Tetragonal Sr2MgZnF8 from first principles

Sr2MgZnF8 was built from SrCaF4 (P4/mmm; itself made from CaF2 by substitution) by replacing Ca by Mg, then making a 1 + 1 superlattice of Mg and Zn (001) planes.

Structure relaxed by PBEsol in our DFT code. Also run on that structure: the hybrid HSE06@PBE (GPAW) and r2SCAN+SOC (our DFT code). Relaxed separately: the machine-learned potential SevenNet-l3i5.

A machine-learned potential finds that this structure, once disturbed, distorts and gains at least 124 meV per atom.

The crystal is tetragonal (P4/mmm). Its primitive cell in POSCAR format:
Sr2MgZnF8
1.0
3.7606 0 0
0 3.7606 0
0 0 11.0126
F Zn Mg Sr
8 1 1 2
Direct
0.5 0 0.3613
0.5 0 0.861
0.5 0 0.1387
0.5 0 0.639
0 0.5 0.1387
0 0.5 0.639
0 0.5 0.3613
0 0.5 0.861
0.5 0.5 0.25
0.5 0.5 0.75
0 0 0
0 0 0.5

Sr has 8 F at 2.42 Å; Mg has 8 F at 2.24 Å; Zn has 8 F at 2.24 Å.

Property | Method and value
Band gap (eV) | PBEsol gives 4.37, HSE06@PBE gives 6.66, r2SCAN+SOC gives 5.19
Formation energy (eV/atom) | PBEsol gives −3.274, SevenNet-l3i5 gives −3.303
Volume per atom (Å³) | PBEsol gives 12.98, SevenNet-l3i5 gives 13.67
Harmonic-mean electron mass (m_e) | PBEsol gives 0.607
Harmonic-mean hole mass (m_e) | PBEsol gives 1.98
Mean electronic permittivity | PBEsol gives 2.44

In PBEsol the gap is indirect; the valence edge is mainly F p; the conduction edge is mainly Zn s.

At 0 K, PBEsol finds it unstable, with imaginary vibration at the zone centre (down to 110i cm⁻¹).

Computing times, on virtual CPUs of a shared Intel Xeon (Granite Rapids) server
Method | k-points | One run
PBEsol (our DFT code) | 7×7×3 | 12 s on 1 CPU
r2SCAN+SOC (our DFT code) | 7×7×3 | 4.7 min on 1 CPU
HSE06@PBE (GPAW) | 4×4×2 | not given
SevenNet-l3i5 | n/a | under 1 s on 1 CPU
One run is the wall time to compute the 12-atom cell from scratch, at fixed geometry with those k-points, plus any analysis of its bands, orbitals and charges, which differs between methods.